Relaxed structures: SrRuCdH6

In SrRuCdH6, every Cd atom was replaced by Zn or Hg. Each began in the structure of SrRuCdH6, and the atoms and the lattice relaxed within its symmetry.

SrRuCdH6 (R3m), relaxed in HSE06 (our DFT code):
{"group": "R3m", "cell": {"a": 4.964, "c": 14.132}, "sites": [["Cd", "3a", 0, 0, 0.6785], ["H", "9b", 0.0117, 0.5058, 0.7152], ["H", "9b", 0.1826, 0.3652, 0.5693], ["Ru", "3a", 0, 0, 0.9804], ["Sr", "3a", 0, 0, 0.2067]]}

SrRuCdH6 (R3m), relaxed in PBEsol (our DFT code):
{"group": "R3m", "cell": {"a": 4.931, "c": 13.765}, "sites": [["Cd", "3a", 0, 0, 0.5775], ["H", "9b", 0.0324, 0.5162, 0.0268], ["H", "9b", 0.17, 0.34, 0.8769], ["Ru", "3a", 0, 0, 0.2796], ["Sr", "3a", 0, 0, 0.0503]]}

SrRuCdH6 (R3m), relaxed in r2SCAN (our DFT code):
{"group": "R3m", "cell": {"a": 4.972, "c": 14.06}, "sites": [["Cd", "3a", 0, 0, 0.6799], ["H", "9b", 0.0118, 0.5059, 0.7154], ["H", "9b", 0.1826, 0.3652, 0.5687], ["Ru", "3a", 0, 0, 0.9802], ["Sr", "3a", 0, 0, 0.2072]]}

SrRuCdH6 (R3m), relaxed in WC (Quantum ESPRESSO):
{"group": "R3m", "cell": {"a": 4.933, "c": 13.613}, "sites": [["Cd", "3a", 0, 0, 0.6846], ["H", "9b", 0.0065, 0.5032, 0.7165], ["H", "9b", 0.1826, 0.3651, 0.5651], ["Ru", "3a", 0, 0, 0.9796], ["Sr", "3a", 0, 0, 0.2104]]}

SrRuCdH6 (R3m), relaxed in r2SCAN+D3(BJ)+SOC (our DFT code):
{"group": "R3m", "cell": {"a": 4.953, "c": 13.71}, "sites": [["Cd", "3a", 0, 0, 0.6839], ["H", "9b", 0.0095, 0.5048, 0.7159], ["H", "9b", 0.1816, 0.3632, 0.5665], ["Ru", "3a", 0, 0, 0.9793], ["Sr", "3a", 0, 0, 0.2092]]}

SrRuCdH6 (R3m), relaxed in OFR2 (VASP):
{"group": "R3m", "cell": {"a": 4.949, "c": 13.814}, "sites": [["Cd", "3a", 0, 0, 0.5777], ["H", "9b", 0.0314, 0.5157, 0.0265], ["H", "9b", 0.1713, 0.3426, 0.8768], ["Ru", "3a", 0, 0, 0.2799], ["Sr", "3a", 0, 0, 0.051]]}

SrRuCdH6 (R3m), relaxed in PBE0 (our DFT code):
{"group": "R3m", "cell": {"a": 4.964, "c": 14.107}, "sites": [["Cd", "3a", 0, 0, 0.581], ["H", "9b", 0.0315, 0.5158, 0.0239], ["H", "9b", 0.1723, 0.3447, 0.8778], ["Ru", "3a", 0, 0, 0.2794], ["Sr", "3a", 0, 0, 0.0528]]}

SrRuCdH6 (R3m), relaxed in AM05 (SIESTA):
{"group": "R3m", "cell": {"a": 4.945, "c": 14.027}, "sites": [["Cd", "3a", 0, 0, 0.5793], ["H", "9b", 0.0353, 0.5176, 0.0256], ["H", "9b", 0.1703, 0.3405, 0.8772], ["Ru", "3a", 0, 0, 0.279], ["Sr", "3a", 0, 0, 0.0516]]}

SrRuZnH6 (R3m), relaxed in PBEsol (our DFT code):
{"group": "R3m", "cell": {"a": 4.719, "c": 14.665}, "sites": [["H", "9b", 0.1675, 0.3351, 0.049], ["H", "9b", 0.1733, 0.3467, 0.5757], ["Ru", "3a", 0, 0, 0.9839], ["Sr", "3a", 0, 0, 0.1987], ["Zn", "3a", 0, 0, 0.6626]]}

SrRuZnH6 (R3m), relaxed in r2SCAN (our DFT code):
{"group": "R3m", "cell": {"a": 4.766, "c": 14.846}, "sites": [["H", "9b", 0.0129, 0.5064, 0.0159], ["H", "9b", 0.1691, 0.3382, 0.8775], ["Ru", "3a", 0, 0, 0.2757], ["Sr", "3a", 0, 0, 0.0623], ["Zn", "3a", 0, 0, 0.6]]}

SrRuZnH6 (R3m), relaxed in WC (Quantum ESPRESSO):
{"group": "R3m", "cell": {"a": 4.722, "c": 14.68}, "sites": [["H", "9b", 0.0013, 0.5006, 0.544], ["H", "9b", 0.0133, 0.5066, 0.0173], ["Ru", "3a", 0, 0, 0.2758], ["Sr", "3a", 0, 0, 0.0613], ["Zn", "3a", 0, 0, 0.5975]]}

SrRuZnH6 (R3m), relaxed in r2SCAN+D3(BJ)+SOC (our DFT code):
{"group": "R3m", "cell": {"a": 4.741, "c": 14.666}, "sites": [["H", "9b", 0.0121, 0.506, 0.0168], ["H", "9b", 0.1678, 0.3356, 0.8772], ["Ru", "3a", 0, 0, 0.2759], ["Sr", "3a", 0, 0, 0.0618], ["Zn", "3a", 0, 0, 0.5987]]}

SrRuZnH6 (R3m), relaxed in OFR2 (VASP):
{"group": "R3m", "cell": {"a": 4.737, "c": 14.669}, "sites": [["H", "9b", 0.002, 0.501, 0.7164], ["H", "9b", 0.1731, 0.3462, 0.5757], ["Ru", "3a", 0, 0, 0.984], ["Sr", "3a", 0, 0, 0.1982], ["Zn", "3a", 0, 0, 0.6606]]}

SrRuZnH6 (R3m), relaxed in PBE0 (our DFT code):
{"group": "R3m", "cell": {"a": 4.768, "c": 14.806}, "sites": [["H", "9b", 0.0042, 0.5021, 0.7153], ["H", "9b", 0.1737, 0.3475, 0.5768], ["Ru", "3a", 0, 0, 0.9837], ["Sr", "3a", 0, 0, 0.198], ["Zn", "3a", 0, 0, 0.6614]]}

SrRuHgH6 (R3m), relaxed in PBEsol (our DFT code):
{"group": "R3m", "cell": {"a": 4.98, "c": 13.822}, "sites": [["H", "9b", 0.0127, 0.5063, 0.7191], ["H", "9b", 0.1926, 0.3853, 0.5639], ["Hg", "3a", 0, 0, 0.675], ["Ru", "3a", 0, 0, 0.9826], ["Sr", "3a", 0, 0, 0.2128]]}

SrRuHgH6 (R3m), relaxed in r2SCAN (our DFT code):
{"group": "R3m", "cell": {"a": 5.027, "c": 14.085}, "sites": [["H", "9b", 0.0181, 0.509, 0.7182], ["H", "9b", 0.1918, 0.3837, 0.5662], ["Hg", "3a", 0, 0, 0.6732], ["Ru", "3a", 0, 0, 0.9825], ["Sr", "3a", 0, 0, 0.2104]]}

SrRuHgH6 (R3m), relaxed in WC (Quantum ESPRESSO):
{"group": "R3m", "cell": {"a": 4.988, "c": 13.799}, "sites": [["H", "9b", 0.0524, 0.5262, 0.0296], ["H", "9b", 0.1732, 0.3464, 0.8738], ["Hg", "3a", 0, 0, 0.5841], ["Ru", "3a", 0, 0, 0.2773], ["Sr", "3a", 0, 0, 0.0468]]}

SrRuHgH6 (R3m), relaxed in r2SCAN+D3(BJ)+SOC (our DFT code):
{"group": "R3m", "cell": {"a": 4.993, "c": 13.857}, "sites": [["H", "9b", 0.0485, 0.5243, 0.0281], ["H", "9b", 0.1743, 0.3486, 0.8744], ["Hg", "3a", 0, 0, 0.585], ["Ru", "3a", 0, 0, 0.2775], ["Sr", "3a", 0, 0, 0.0483]]}

SrRuHgH6 (R3m), relaxed in OFR2 (VASP):
{"group": "R3m", "cell": {"a": 5.001, "c": 13.841}, "sites": [["H", "9b", 0.0154, 0.5077, 0.7192], ["H", "9b", 0.1921, 0.3841, 0.5639], ["Hg", "3a", 0, 0, 0.6756], ["Ru", "3a", 0, 0, 0.9822], ["Sr", "3a", 0, 0, 0.2121]]}

SrRuHgH6 (R3m), relaxed in PBE0 (our DFT code):
{"group": "R3m", "cell": {"a": 5.003, "c": 14.184}, "sites": [["H", "9b", 0.0468, 0.5234, 0.0255], ["H", "9b", 0.175, 0.3499, 0.8756], ["Hg", "3a", 0, 0, 0.5871], ["Ru", "3a", 0, 0, 0.2773], ["Sr", "3a", 0, 0, 0.0508]]}

SrRuHgH6 (R3m), relaxed in AM05 (SIESTA):
{"group": "R3m", "cell": {"a": 4.972, "c": 14.04}, "sites": [["H", "9b", 0.0489, 0.5244, 0.0274], ["H", "9b", 0.1718, 0.3436, 0.8754], ["Hg", "3a", 0, 0, 0.5829], ["Ru", "3a", 0, 0, 0.2773], ["Sr", "3a", 0, 0, 0.0496]]}

SrRuZnH6 (R3m), held on the lattice of SrRuCdH6, relaxed in HSE06 (our DFT code):
{"group": "R3m", "cell": {"a": 4.965, "c": 14.123}, "sites": [["H", "9b", 0.014, 0.507, 0.7168], ["H", "9b", 0.1752, 0.3504, 0.5744], ["Ru", "3a", 0, 0, 0.9832], ["Sr", "3a", 0, 0, 0.2061], ["Zn", "3a", 0, 0, 0.6563]]}

SrRuZnH6 (R3m), held on the lattice of SrRuCdH6, relaxed in PBEsol (our DFT code):
{"group": "R3m", "cell": {"a": 4.93, "c": 13.765}, "sites": [["H", "9b", 0.0181, 0.509, 0.0215], ["H", "9b", 0.1711, 0.3422, 0.8751], ["Ru", "3a", 0, 0, 0.2766], ["Sr", "3a", 0, 0, 0.0504], ["Zn", "3a", 0, 0, 0.6018]]}

SrRuZnH6 (R3m), held on the lattice of SrRuCdH6, relaxed in r2SCAN (our DFT code):
{"group": "R3m", "cell": {"a": 4.972, "c": 14.06}, "sites": [["H", "9b", 0.0148, 0.5074, 0.7174], ["H", "9b", 0.1745, 0.349, 0.5743], ["Ru", "3a", 0, 0, 0.9835], ["Sr", "3a", 0, 0, 0.2067], ["Zn", "3a", 0, 0, 0.6542]]}

SrRuZnH6 (R3m), held on the lattice of SrRuCdH6, relaxed in WC (Quantum ESPRESSO):
{"group": "R3m", "cell": {"a": 4.934, "c": 13.61}, "sites": [["H", "9b", 0.0176, 0.5088, 0.0223], ["H", "9b", 0.171, 0.3419, 0.8745], ["Ru", "3a", 0, 0, 0.2767], ["Sr", "3a", 0, 0, 0.0493], ["Zn", "3a", 0, 0, 0.6019]]}

SrRuZnH6 (R3m), held on the lattice of SrRuCdH6, relaxed in r2SCAN+D3(BJ)+SOC (our DFT code):
{"group": "R3m", "cell": {"a": 4.953, "c": 13.704}, "sites": [["H", "9b", 0.0119, 0.506, 0.7181], ["H", "9b", 0.1741, 0.3483, 0.5723], ["Ru", "3a", 0, 0, 0.9831], ["Sr", "3a", 0, 0, 0.209], ["Zn", "3a", 0, 0, 0.6559]]}

SrRuZnH6 (R3m), held on the lattice of SrRuCdH6, relaxed in OFR2 (VASP):
{"group": "R3m", "cell": {"a": 4.949, "c": 13.815}, "sites": [["H", "9b", 0.0163, 0.5082, 0.0209], ["H", "9b", 0.1727, 0.3455, 0.8745], ["Ru", "3a", 0, 0, 0.2763], ["Sr", "3a", 0, 0, 0.0511], ["Zn", "3a", 0, 0, 0.6048]]}

SrRuZnH6 (R3m), held on the lattice of SrRuCdH6, relaxed in PBE0 (our DFT code):
{"group": "R3m", "cell": {"a": 4.964, "c": 14.109}, "sites": [["H", "9b", 0.0168, 0.5084, 0.0188], ["H", "9b", 0.1735, 0.3471, 0.8762], ["Ru", "3a", 0, 0, 0.2765], ["Sr", "3a", 0, 0, 0.0535], ["Zn", "3a", 0, 0, 0.6035]]}
